Relaxed structures: Sr2Pd4CuSi3

One point defect at a time was put into Sr2Pd4CuSi3: Cu-on-Si antisite (5-fold site); Sr vacancy. The perfect cell has 30 atoms. Its lattice was held, and the atoms relaxed.

Sr2Pd4CuSi3 (P-4m2), relaxed in r2SCAN:
{"group": "P-4m2", "cell": {"a": 4.315, "c": 9.926}, "sites": [["Cu", "1c", 0.5, 0.5, 0.5], ["Pd", "1a", 0, 0, 0], ["Pd", "1b", 0.5, 0.5, 0], ["Pd", "2g", 0, 0.5, 0.369], ["Si", "1d", 0, 0, 0.5], ["Si", "2g", 0, 0.5, 0.1213], ["Sr", "2g", 0, 0.5, 0.7439]]}

Sr2Pd4CuSi3 (P-4m2), relaxed in PBEsol:
{"group": "P-4m2", "cell": {"a": 4.266, "c": 9.914}, "sites": [["Cu", "1c", 0.5, 0.5, 0.5], ["Pd", "1a", 0, 0, 0], ["Pd", "1b", 0.5, 0.5, 0], ["Pd", "2g", 0, 0.5, 0.3683], ["Si", "1d", 0, 0, 0.5], ["Si", "2g", 0, 0.5, 0.1226], ["Sr", "2g", 0, 0.5, 0.7436]]}

A neutral Cu-on-Si antisite (5-fold site) in Sr2Pd4CuSi3 (P-4m2), 30-atom cell, relaxed in r2SCAN:
30
Lattice="4.3153 4.3153 0 -8.6306 4.3153 0 0 0 9.9257" pbc="T T T"
Pd -2.238 2.161 0.033
Pd -4.315 4.315 0.017
Pd -0.002 4.391 0.042
Pd -6.392 6.47 0.033
Pd -2.158 6.473 0.02
Pd -4.314 8.555 0.042
Si -6.49 4.328 1.218
Si -2.141 4.302 1.218
Si 2.158 4.315 1.174
Sr -4.334 2.188 2.522
Sr -4.296 6.443 2.522
Sr 0 2.158 2.554
Pd 2.158 4.315 3.604
Pd -6.492 4.324 3.688
Pd -2.139 4.307 3.688
Cu -2.339 2.11 4.947
Cu -6.292 6.521 4.947
Si -4.315 4.315 4.976
Si 0.032 4.437 4.955
Cu -2.158 6.473 4.976
Si -4.347 8.509 4.955
Pd 0 2.158 5.926
Pd -4.381 2.21 6.369
Pd -4.25 6.42 6.369
Sr -2.098 4.239 7.399
Sr 2.158 4.315 7.409
Sr -6.532 4.392 7.399
Cu 0 2.158 8.574
Si -4.29 6.461 8.766
Si -0.026 6.484 8.766

A neutral Cu-on-Si antisite (5-fold site) in Sr2Pd4CuSi3 (P-4m2), 30-atom cell, relaxed in PBEsol:
30
Lattice="4.2664 4.2664 0 -8.5328 4.2664 0 0 0 9.9137" pbc="T T T"
Pd -2.167 2.118 0.03
Pd -4.266 4.266 0.02
Pd 0.018 4.295 0.037
Pd -6.366 6.415 0.03
Pd -2.133 6.4 0.023
Pd -4.284 8.504 0.037
Si -2.107 4.245 1.218
Si -6.425 4.287 1.218
Si 2.133 4.266 1.23
Sr -4.285 2.165 2.505
Sr -4.248 6.368 2.505
Sr 0 2.133 2.581
Pd 2.133 4.266 3.638
Pd -6.411 4.267 3.659
Pd -2.122 4.266 3.659
Cu -2.341 2.116 4.943
Si 0.008 4.418 4.946
Cu -6.192 6.417 4.943
Si -4.275 8.381 4.946
Si -4.266 4.266 4.968
Cu -2.133 6.4 4.966
Pd 0 2.133 5.883
Pd -4.346 2.197 6.392
Pd -4.186 6.336 6.392
Sr -2.073 4.189 7.397
Sr -6.459 4.344 7.397
Sr 2.133 4.266 7.371
Cu 0 2.133 8.487
Si -4.258 6.405 8.77
Si -0.008 6.394 8.77

A neutral Sr vacancy in Sr2Pd4CuSi3 (P-4m2), 30-atom cell, relaxed in r2SCAN:
29
Lattice="4.3153 4.3153 0 -8.6306 4.3153 0 0 0 9.9257" pbc="T T T"
Pd -2.195 2.174 0.097
Pd -0.026 4.375 0.08
Pd -6.435 6.456 0.097
Pd -4.289 8.571 0.08
Si -6.428 4.275 1.223
Si 2.158 4.315 1.214
Si -2.203 4.355 1.223
Sr 0.048 6.437 2.607
Sr -4.363 6.509 2.607
Pd -6.461 4.321 3.648
Pd -2.17 4.309 3.648
Pd 2.158 4.315 3.624
Cu -1.595 2.153 4.767
Cu 1.595 2.162 4.767
Si -0.005 0.243 4.887
Si 0.005 4.073 4.887
Si -4.315 4.315 4.939
Cu -2.158 6.473 4.969
Pd 0.148 6.375 6.071
Pd -4.463 6.57 6.071
Pd 0 2.158 6.689
Sr -6.459 4.296 7.339
Sr -2.172 4.335 7.339
Sr 2.158 4.315 7.396
Si -4.298 2.161 8.675
Si -4.332 6.469 8.675
Si 0 2.158 9.022
Pd -4.315 4.315 9.885
Pd -2.158 6.473 9.891

A neutral Sr vacancy in Sr2Pd4CuSi3 (P-4m2), 30-atom cell, relaxed in PBEsol:
29
Lattice="4.2664 4.2664 0 -8.5328 4.2664 0 0 0 9.9137" pbc="T T T"
Pd -2.17 2.15 0.078
Pd -0.025 4.32 0.066
Pd -6.363 6.383 0.078
Pd -4.241 8.479 0.066
Si -6.358 4.231 1.235
Si -2.175 4.302 1.235
Si 2.133 4.266 1.218
Sr -4.302 6.43 2.599
Sr 0.035 6.369 2.599
Pd -6.403 4.276 3.643
Pd -2.13 4.257 3.643
Pd 2.133 4.266 3.609
Si -0.015 0.251 4.882
Cu -1.756 2.123 4.852
Cu 1.756 2.144 4.852
Si 0.015 4.016 4.882
Si -4.266 4.266 4.932
Cu -2.133 6.4 4.963
Pd 0.138 6.306 6.088
Pd -4.405 6.493 6.088
Pd 0 2.133 6.607
Sr -6.387 4.242 7.329
Sr -2.146 4.291 7.329
Sr 2.133 4.266 7.398
Si -4.255 2.137 8.639
Si -4.278 6.395 8.639
Si 0 2.133 8.949
Pd -4.266 4.266 9.872
Pd -2.133 6.4 9.878
